Relaxed structures: Fe2ZnAl

In Fe2ZnAl, the spins of the Fe atoms were started parallel, alternating in sign from one plane of Fe to the next, or absent. Indices refer to the conventional cell of the ordered crystal (I4/mmm). On the tetragonal axes of the simpler crystal in which Al and Fe aren't told apart, (100) is of the type {110} and (110) is of the type {100}. The atoms, the lattice and the sizes of the moments relaxed in each state.

Fe2ZnAl (I4/mmm), spins ferromagnetic, relaxed in PBEsol (our DFT code):
{"group": "I4/mmm", "cell": {"a": 3.51, "c": 15.773}, "sites": [["Al", "4e", 0, 0, 0.383], ["Fe", "4c", 0, 0.5, 0], ["Fe", "4e", 0, 0, 0.1209], ["Zn", "4d", 0, 0.5, 0.25]]}

Fe2ZnAl (I4/mmm), spins ferromagnetic, relaxed in BEEF-vdW (VASP):
{"group": "I4/mmm", "cell": {"a": 3.571, "c": 16.163}, "sites": [["Al", "4e", 0, 0, 0.3836], ["Fe", "4c", 0, 0.5, 0], ["Fe", "4e", 0, 0, 0.1211], ["Zn", "4d", 0, 0.5, 0.25]]}

Fe2ZnAl (I4/mmm), spins alternating (110) planes, relaxed in r2SCAN (our DFT code):
{"group": "I4/mmm", "cell": {"a": 3.574, "c": 15.857}, "sites": [["Al", "4e", 0, 0, 0.3799], ["Fe", "4c", 0, 0.5, 0], ["Fe", "4e", 0, 0, 0.1239], ["Zn", "4d", 0, 0.5, 0.25]]}

Fe2ZnAl (I4/mmm), spins alternating (110) planes, relaxed in PBEsol (our DFT code):
{"group": "I4/mmm", "cell": {"a": 3.478, "c": 15.89}, "sites": [["Al", "4e", 0, 0, 0.3834], ["Fe", "4c", 0, 0.5, 0], ["Fe", "4e", 0, 0, 0.1223], ["Zn", "4d", 0, 0.5, 0.25]]}

Fe2ZnAl (I4/mmm), spins alternating (110) planes, relaxed in BEEF-vdW (VASP):
{"group": "I4/mmm", "cell": {"a": 3.538, "c": 16.329}, "sites": [["Al", "4e", 0, 0, 0.3844], ["Fe", "4c", 0, 0.5, 0], ["Fe", "4e", 0, 0, 0.1231], ["Zn", "4d", 0, 0.5, 0.25]]}

Fe2ZnAl (I4/mmm), no spin, relaxed in r2SCAN (our DFT code):
{"group": "I4/mmm", "cell": {"a": 3.559, "c": 14.965}, "sites": [["Al", "4e", 0, 0, 0.3861], ["Fe", "4c", 0, 0.5, 0], ["Fe", "4e", 0, 0, 0.1122], ["Zn", "4d", 0, 0.5, 0.25]]}

Fe2ZnAl (I4/mmm), no spin, relaxed in PBEsol (our DFT code):
{"group": "I4/mmm", "cell": {"a": 3.534, "c": 15.064}, "sites": [["Al", "4e", 0, 0, 0.3852], ["Fe", "4c", 0, 0.5, 0], ["Fe", "4e", 0, 0, 0.1131], ["Zn", "4d", 0, 0.5, 0.25]]}

Fe2ZnAl (I4/mmm), no spin, relaxed in BEEF-vdW (VASP):
{"group": "I4/mmm", "cell": {"a": 3.577, "c": 15.435}, "sites": [["Al", "4e", 0, 0, 0.3866], ["Fe", "4c", 0, 0.5, 0], ["Fe", "4e", 0, 0, 0.1136], ["Zn", "4d", 0, 0.5, 0.25]]}
